Relaxed structures: VAl3O6

In VAl3O6, every V atom was replaced by Ti, Cr or Mn. Each began in the structure of VAl3O6, and the atoms and the lattice relaxed within its symmetry.

CrAl3O6 (R3), spin-polarized, relaxed in PBEsol (Quantum ESPRESSO):
{"group": "R3", "cell": {"a": 4.83, "c": 13.139}, "sites": [["Al", "3a", 0, 0, 0.3521], ["Al", "3a", 0, 0, 0.6481], ["Al", "3a", 0, 0, 0.8505], ["Cr", "3a", 0, 0, 0.1504], ["O", "9b", 0.0243, 0.6701, 0.9177], ["O", "9b", 0.039, 0.3607, 0.4153]]}

MnAl3O6 (R3), spin-polarized, unstable to distortion according to a learned potential, relaxed in PBEsol (Quantum ESPRESSO):
{"group": "R3", "cell": {"a": 4.848, "c": 13.172}, "sites": [["Al", "3a", 0, 0, 0.3499], ["Al", "3a", 0, 0, 0.6482], ["Al", "3a", 0, 0, 0.852], ["Mn", "3a", 0, 0, 0.1452], ["O", "9b", 0.024, 0.6713, 0.9191], ["O", "9b", 0.0438, 0.3596, 0.4157]]}
